Relaxed structures: Co4PdCu

A uniaxial stress strained Co4PdCu along [11-20]. Positive strain is tensile. The atoms and the rest of the lattice relaxed, so that the only stress is the imposed one.

Co4PdCu (P-6), -0.8% uniaxial strain along [11-20], spin-polarized, relaxed in PBEsol:
{"group": "Pm", "cell": {"a": 4.338, "b": 4.115, "c": 4.378, "beta": 119.7}, "sites": [["Co", "1a", 0.6659, 0, 0.3343], ["Co", "1b", 0.0015, 0.5, 0.3461], ["Co", "1b", 0.3474, 0.5, 0.0005], ["Co", "1b", 0.655, 0.5, 0.6533], ["Cu", "1a", 0.3317, 0, 0.6659], ["Pd", "1a", 0.9985, 0, 0.9999]]}

Co4PdCu (P-6), +0.8% uniaxial strain along [11-20], spin-polarized, relaxed in PBEsol:
{"group": "Pm", "cell": {"a": 4.37, "b": 4.103, "c": 4.37, "beta": 119.42}, "sites": [["Co", "1a", 0.3349, 0, 0.6674], ["Co", "1b", 0.3456, 0.5, 0.3458], ["Co", "1b", 0.6516, 0.5, 0.998], ["Co", "1b", 0.9989, 0.5, 0.6526], ["Cu", "1a", 0.6675, 0, 0.3349], ["Pd", "1a", 0.0013, 0, 0.0014]]}

Co4PdCu (P-6), +1.6% uniaxial strain along [11-20], spin-polarized, relaxed in PBEsol:
{"group": "Pm", "cell": {"a": 4.368, "b": 4.096, "c": 4.368, "beta": 118.86}, "sites": [["Co", "1a", 0.3365, 0, 0.6681], ["Co", "1b", 0.3452, 0.5, 0.3451], ["Co", "1b", 0.6497, 0.5, 0.9962], ["Co", "1b", 0.9976, 0.5, 0.6514], ["Cu", "1a", 0.6684, 0, 0.3363], ["Pd", "1a", 0.0026, 0, 0.0028]]}

Co4PdCu (P-6), +1.6% uniaxial strain along [11-20], other dimensions held, spin-polarized, relaxed in PBEsol:
{"group": "Pm", "cell": {"a": 4.391, "b": 4.109, "c": 4.391, "beta": 119.21}, "sites": [["Co", "1a", 0.3323, 0, 0.6645], ["Co", "1b", 0.0028, 0.5, 0.3494], ["Co", "1b", 0.348, 0.5, 0.0015], ["Co", "1b", 0.6543, 0.5, 0.6544], ["Cu", "1a", 0.6646, 0, 0.3321], ["Pd", "1a", 0.998, 0, 0.9982]]}
